Relaxed structures: Mg3SeTe2

Biaxial strain was applied to Mg3SeTe2 in the (0001) plane. Positive strain is tensile. Indices refer to the conventional cell of the ordered crystal (P3m1). The atoms and the rest of the lattice relaxed, so that the only stress is the imposed one.

Mg3SeTe2 (P3m1), -1% biaxial strain in the (0001) plane, relaxed in PBEsol (VASP):
{"group": "P3m1", "cell": {"a": 4.387, "c": 10.974}, "sites": [["Mg", "1a", 0, 0, 0.1847], ["Mg", "1b", "1/3", "2/3", 0.4851], ["Mg", "1c", "2/3", "1/3", 0.8347], ["Se", "1a", 0, 0, 0.4188], ["Te", "1b", "1/3", "2/3", 0.7386], ["Te", "1c", "2/3", "1/3", 0.088]]}

Mg3SeTe2 (P3m1), -0.5% biaxial strain in the (0001) plane, relaxed in PBEsol (VASP):
{"group": "P3m1", "cell": {"a": 4.409, "c": 10.928}, "sites": [["Mg", "1a", 0, 0, 0.1842], ["Mg", "1b", "1/3", "2/3", 0.4845], ["Mg", "1c", "2/3", "1/3", 0.8341], ["Se", "1a", 0, 0, 0.4193], ["Te", "1b", "1/3", "2/3", 0.7392], ["Te", "1c", "2/3", "1/3", 0.0887]]}

Mg3SeTe2 (P3m1), +0.5% biaxial strain in the (0001) plane, relaxed in PBEsol (VASP):
{"group": "P3m1", "cell": {"a": 4.453, "c": 10.836}, "sites": [["Mg", "1a", 0, 0, 0.1831], ["Mg", "1b", "1/3", "2/3", 0.4833], ["Mg", "1c", "2/3", "1/3", 0.8329], ["Se", "1a", 0, 0, 0.4203], ["Te", "1b", "1/3", "2/3", 0.7405], ["Te", "1c", "2/3", "1/3", 0.0899]]}

Mg3SeTe2 (P3m1), +1% biaxial strain in the (0001) plane, relaxed in PBEsol (VASP):
{"group": "P3m1", "cell": {"a": 4.475, "c": 10.791}, "sites": [["Mg", "1a", 0, 0, 0.1826], ["Mg", "1b", "1/3", "2/3", 0.4828], ["Mg", "1c", "2/3", "1/3", 0.8322], ["Se", "1a", 0, 0, 0.4208], ["Te", "1b", "1/3", "2/3", 0.7411], ["Te", "1c", "2/3", "1/3", 0.0905]]}

Mg3SeTe2 (P3m1), +1% biaxial strain in the (0001) plane, other dimensions held, relaxed in PBEsol (VASP):
{"group": "P3m1", "cell": {"a": 4.475, "c": 10.882}, "sites": [["Mg", "1a", 0, 0, 0.1829], ["Mg", "1b", "1/3", "2/3", 0.4835], ["Mg", "1c", "2/3", "1/3", 0.8328], ["Se", "1a", 0, 0, 0.42], ["Te", "1b", "1/3", "2/3", 0.7407], ["Te", "1c", "2/3", "1/3", 0.09]]}
